Crystal record: TlGaPAs (Pmm2)

TlGaPAs was built from InAlPAs (Pmm2; itself made from In2PAs by substitution) by replacing In by Lu, then replacing Al by Ga, then replacing Lu by Tl.

How was it computed?
The geometry is from PBEsol (VASP, 450 eV cutoff) under symmetry constraints. Values from the machine-learned potential PET-MAD-S 1.6 follow a separate relaxation.

Computing times, on virtual CPUs of a shared server
Method | k-points | One run
PBEsol (VASP) | 9×9×6 | 75 s on 1 CPU
PET-MAD-S 1.6 | n/a | 1 s on 1 CPU
One run is the wall time to compute the 4-atom cell from scratch, at fixed geometry with those k-points, plus any analysis of its bands, orbitals and charges, which differs between methods.

The formation energy's elemental references include orthorhombic P.

Where are the atoms?
The crystal is orthorhombic (Pmm2). Its primitive cell in fractional coordinates:
a, b, c = 4.08, 4.119, 5.889 Å; α, β, γ = 90°, 90°, 90°
Ga 0.5 0 0.7419
P 0 0 0.5257
As 0.5 0.5 0.9724
Tl 0 0.5 0.2599

Tl has 2 As at 2.65 and 2 P at 2.59 Å; Ga has 2 As at 2.47 and 2 P at 2.40 Å.

What does the calculation predict?
Formation energy (eV/atom): PBEsol gives −0.051, PET-MAD-S 1.6 gives −0.150
Volume per atom (Å³): PBEsol gives 24.74, PET-MAD-S 1.6 gives 25.13
Bulk modulus (GPa): PBEsol gives 62, PET-MAD-S 1.6 gives 61
Shear modulus (GPa): PBEsol gives 32, PET-MAD-S 1.6 gives 31
Debye temperature from elasticity (K): PBEsol gives 256, PET-MAD-S 1.6 gives 252
Highest TO phonon at Γ (cm⁻¹): PBEsol gives 311, PET-MAD-S 1.6 gives 307

It has no band gap in PBEsol.

What is known of its stability?
At 0 K, PBEsol finds no imaginary vibration at the zone centre.